Orthorhombic Pb3SeO6 from first principles

The starting structure is that of Pb3SO6 (Cmcm), with S replaced by Se.

Method
We optimised the atoms and lattice with plane-wave rev-vdW-DF2 in VASP, keeping the symmetry. We then ran the hybrid PBE0@PBE (GPAW) and LAK (VASP) on the result.

Computing times, on virtual CPUs of a shared server
Method | k-points | One run
rev-vdW-DF2 (VASP) | 3×3×4 | not given
LAK (VASP) | 3×3×4 | not given
PBE0@PBE (GPAW) | 2×2×2 | 4.8 min on 8 CPUs
One run is the wall time to compute the 20-atom cell from scratch, at fixed geometry with those k-points, plus any analysis of its bands, orbitals and charges, which differs between methods.

A machine-learned potential finds that this structure, once disturbed, distorts and gains at least 33 meV per atom. Spin-orbit coupling is left out of the properties listed below, though the crystal holds Pb.

Structure
data_Pb3SeO6
_symmetry_space_group_name_H-M 'Cmcm'
_symmetry_Int_Tables_number 63
_cell_length_a 10.598
_cell_length_b 12.277
_cell_length_c 5.954
_cell_angle_alpha 90
_cell_angle_beta 90
_cell_angle_gamma 90
loop_
_atom_site_label
_atom_site_fract_x
_atom_site_fract_y
_atom_site_fract_z
O1 0.367 0.0684 0.25
O2 0.1389 0 0
O3 0 0.721 0.0182
Se1 0 0.6447 0.25
Pb1 0 0.1015 0.25
Pb2 0.2464 0.4022 0.25

Se has 4 O at 1.67 to 1.69 Å.

Properties
Property | rev-vdW-DF2 | PBE0@PBE | LAK
Band gap (eV) | 1.77 | 3.75 | 2.22
Formation energy (eV/atom) | −1.105 | n/a | n/a
Volume per atom (Å³) | 19.37 | n/a | n/a
Harmonic-mean electron mass (m_e) | 0.625 | n/a | 0.619

In rev-vdW-DF2 the gap is direct; the valence edge is mainly O p and Pb s; the conduction edge is mainly O p and Pb p.